Crystal record: Ni5AuIn9 (P31m)

This crystal was derived from Ni5AgIn9 (P31m; itself made from Ni2In3 by substitution) by replacing Ag by Au.

Method
The DFT code relaxed the cell in r2SCAN, with the DFT code's soft PAW datasets, plane waves to 500 eV, Gaussian smearing of 0.1 eV. A copy was also relaxed with the hybrid HSE06 and PBEsol.

Computing times, on virtual CPUs of a shared AMD EPYC server
Method | k-points | One run
r2SCAN | 5×5×6 | 2.7 min on 1 CPU
PBEsol | 5×5×6 | 1.8 min on 1 CPU
r2SCAN+rVV10 | 5×5×6 | 77 s on 2 CPUs
HSE06 | 5×5×6 | 3.7 min on 12 CPUs
HSE12s | 5×5×6 | 2.3 min on 16 CPUs
One run is the wall time to compute the 15-atom cell from scratch, at fixed geometry with those k-points, plus any analysis of its bands, orbitals and charges, which differs between methods.

The properties listed below are for a state with no moment on Ni. HSE06 tends to make a metal's bands too wide and its moments too large, so a GGA is often nearer to measurement. The density of states is a broadened average over interpolated bands, and can be 20% or more from the value at the Fermi level itself.

Structure
The crystal is trigonal (P31m). Its primitive cell in fractional coordinates:
a, b, c = 7.672, 7.672, 5.392 Å; α, β, γ = 90°, 90°, 120°
Ni 0.6714 0 0.1433
Ni 0.3333 0.6667 0.8563
Ni 0.3286 0.3286 0.1433
Ni 0 0.6714 0.1433
Ni 0.6667 0.3333 0.8563
Au 0 0 0.8392
In 0.6506 0 0.6434
In 0.3333 0.6667 0.3498
In 0.3435 0 0.0145
In 0.3494 0.3494 0.6434
In 0 0 0.3451
In 0 0.3435 0.0145
In 0 0.6506 0.6434
In 0.6667 0.3333 0.3498
In 0.6565 0.6565 0.0145

Stability
At 0 K, PBEsol finds no imaginary vibration at the zone centre.

Properties
Formation energy (eV/atom): r2SCAN gives −0.204, HSE06 gives −0.241, PBEsol gives −0.183
Volume per atom (Å³): r2SCAN gives 18.32, HSE06 gives 18.33, PBEsol gives 18.03
Bulk modulus (GPa): PBEsol gives 108
Density of states within 0.4 eV of E_F (states/eV per atom): r2SCAN gives 0.28, HSE06 gives 0.23, PBEsol gives 0.30
Shear modulus (GPa): PBEsol gives 49
Debye temperature from elasticity (K): PBEsol gives 289

It has no band gap in r2SCAN, and the states at the Fermi level are mainly Ni d and In p. It has none in HSE06 or HSE12s either.